Relaxed structures: TeO2

Biaxial strain was applied to TeO2 in the (001) plane. Positive strain is tensile. The atoms and the rest of the lattice relaxed, so that the only stress is the imposed one.

TeO2 (P41212), relaxed in WC (GPAW):
{"group": "P4_12_12", "cell": {"a": 4.817, "c": 7.452}, "sites": [["O", "8b", 0.1417, 0.2511, 0.1919], ["Te", "4a", 0.0206, 0.0206, 0]]}

TeO2 (P41212), relaxed in SCAN+rVV10 (VASP):
{"group": "P4_12_12", "cell": {"a": 4.787, "c": 7.561}, "sites": [["O", "8b", 0.1383, 0.2561, 0.1879], ["Te", "4a", 0.0208, 0.0208, 0]]}

TeO2 (P41212), +1% biaxial strain in the (001) plane, relaxed in HSE06 (VASP):
{"group": "P4_12_12", "cell": {"a": 4.911, "c": 7.667}, "sites": [["O", "8b", 0.146, 0.2632, 0.1831], ["Te", "4a", 0.037, 0.037, 0]]}

TeO2 (P41212), +1% biaxial strain in the (001) plane, relaxed in PBEsol (VASP):
{"group": "P4_12_12", "cell": {"a": 4.869, "c": 7.422}, "sites": [["O", "8b", 0.1443, 0.2491, 0.1941], ["Te", "4a", 0.0209, 0.0209, 0]]}

TeO2 (P41212), +1% biaxial strain in the (001) plane, relaxed in r2SCAN (VASP):
{"group": "P4_12_12", "cell": {"a": 4.881, "c": 7.645}, "sites": [["O", "8b", 0.1417, 0.2607, 0.1848], ["Te", "4a", 0.0308, 0.0308, 0]]}

TeO2 (P41212), +1% biaxial strain in the (001) plane, relaxed in LAK (VASP):
{"group": "P4_12_12", "cell": {"a": 4.926, "c": 7.782}, "sites": [["O", "8b", 0.1418, 0.2651, 0.182], ["Te", "4a", 0.0349, 0.0349, 0]]}

TeO2 (P41212), +1% biaxial strain in the (001) plane, relaxed in SCAN+rVV10 (VASP):
{"group": "P4_12_12", "cell": {"a": 4.835, "c": 7.531}, "sites": [["O", "8b", 0.1409, 0.2556, 0.1884], ["Te", "4a", 0.0234, 0.0234, 0]]}

TeO2 (P41212), +2% biaxial strain in the (001) plane, relaxed in HSE06 (VASP):
{"group": "P4_12_12", "cell": {"a": 4.959, "c": 7.649}, "sites": [["O", "8b", 0.1484, 0.2639, 0.1832], ["Te", "4a", 0.04, 0.04, 0]]}

TeO2 (P41212), +2% biaxial strain in the (001) plane, relaxed in PBEsol (VASP):
{"group": "P4_12_12", "cell": {"a": 4.917, "c": 7.399}, "sites": [["O", "8b", 0.1469, 0.249, 0.1946], ["Te", "4a", 0.0239, 0.0239, 0]]}

TeO2 (P41212), +2% biaxial strain in the (001) plane, relaxed in r2SCAN (VASP):
{"group": "P4_12_12", "cell": {"a": 4.93, "c": 7.621}, "sites": [["O", "8b", 0.1442, 0.2609, 0.1851], ["Te", "4a", 0.0336, 0.0336, 0]]}

TeO2 (P41212), +2% biaxial strain in the (001) plane, relaxed in LAK (VASP):
{"group": "P4_12_12", "cell": {"a": 4.975, "c": 7.75}, "sites": [["O", "8b", 0.1444, 0.265, 0.1825], ["Te", "4a", 0.0374, 0.0374, 0]]}

TeO2 (P41212), +2% biaxial strain in the (001) plane, relaxed in SCAN+rVV10 (VASP):
{"group": "P4_12_12", "cell": {"a": 4.883, "c": 7.504}, "sites": [["O", "8b", 0.1433, 0.2554, 0.1889], ["Te", "4a", 0.0261, 0.0261, 0]]}

TeO2 (P41212), +3% biaxial strain in the (001) plane, relaxed in HSE06 (VASP) (doubtful: two programs disagree under PBEsol):
{"group": "P4_12_12", "cell": {"a": 5.008, "c": 7.635}, "sites": [["O", "8b", 0.1508, 0.2649, 0.1832], ["Te", "4a", 0.0432, 0.0432, 0]]}

TeO2 (P41212), +3% biaxial strain in the (001) plane, relaxed in PBEsol (VASP) (doubtful: two programs disagree under PBEsol):
{"group": "P4_12_12", "cell": {"a": 4.965, "c": 7.378}, "sites": [["O", "8b", 0.1496, 0.249, 0.195], ["Te", "4a", 0.0271, 0.0271, 0]]}

TeO2 (P41212), +3% biaxial strain in the (001) plane, relaxed in r2SCAN (VASP) (doubtful: two programs disagree under PBEsol):
{"group": "P4_12_12", "cell": {"a": 4.978, "c": 7.601}, "sites": [["O", "8b", 0.1466, 0.2614, 0.1854], ["Te", "4a", 0.0366, 0.0366, 0]]}

TeO2 (P41212), +3% biaxial strain in the (001) plane, relaxed in WC (GPAW):
{"group": "P4_12_12", "cell": {"a": 4.961, "c": 7.383}, "sites": [["O", "8b", 0.1496, 0.2507, 0.1933], ["Te", "4a", 0.0297, 0.0297, 0]]}

TeO2 (P41212), +3% biaxial strain in the (001) plane, relaxed in LAK (VASP):
{"group": "P4_12_12", "cell": {"a": 5.024, "c": 7.721}, "sites": [["O", "8b", 0.147, 0.2651, 0.1829], ["Te", "4a", 0.04, 0.04, 0]]}

TeO2 (P41212), +3% biaxial strain in the (001) plane, relaxed in SCAN+rVV10 (VASP):
{"group": "P4_12_12", "cell": {"a": 4.931, "c": 7.481}, "sites": [["O", "8b", 0.1456, 0.2556, 0.1894], ["Te", "4a", 0.0291, 0.0291, 0]]}

TeO2 (P41212), +3% biaxial strain in the (001) plane, other dimensions held, relaxed in HSE06 (VASP):
{"group": "P4_12_12", "cell": {"a": 5.008, "c": 7.681}, "sites": [["O", "8b", 0.1503, 0.2666, 0.182], ["Te", "4a", 0.0442, 0.0442, 0]]}

TeO2 (P41212), +3% biaxial strain in the (001) plane, other dimensions held, relaxed in PBEsol (VASP):
{"group": "P4_12_12", "cell": {"a": 4.965, "c": 7.447}, "sites": [["O", "8b", 0.1487, 0.2509, 0.1936], ["Te", "4a", 0.0289, 0.0289, 0]]}

TeO2 (P41212), +3% biaxial strain in the (001) plane, other dimensions held, relaxed in r2SCAN (VASP):
{"group": "P4_12_12", "cell": {"a": 4.978, "c": 7.668}, "sites": [["O", "8b", 0.1457, 0.2635, 0.1839], ["Te", "4a", 0.0381, 0.0381, 0]]}

TeO2 (P41212), +3% biaxial strain in the (001) plane, other dimensions held, relaxed in LAK (VASP):
{"group": "P4_12_12", "cell": {"a": 5.024, "c": 7.812}, "sites": [["O", "8b", 0.1459, 0.2679, 0.1809], ["Te", "4a", 0.0419, 0.0419, 0]]}

TeO2 (P41212), +3% biaxial strain in the (001) plane, other dimensions held, relaxed in SCAN+rVV10 (VASP):
{"group": "P4_12_12", "cell": {"a": 4.931, "c": 7.563}, "sites": [["O", "8b", 0.1447, 0.2578, 0.1876], ["Te", "4a", 0.0309, 0.0309, 0]]}
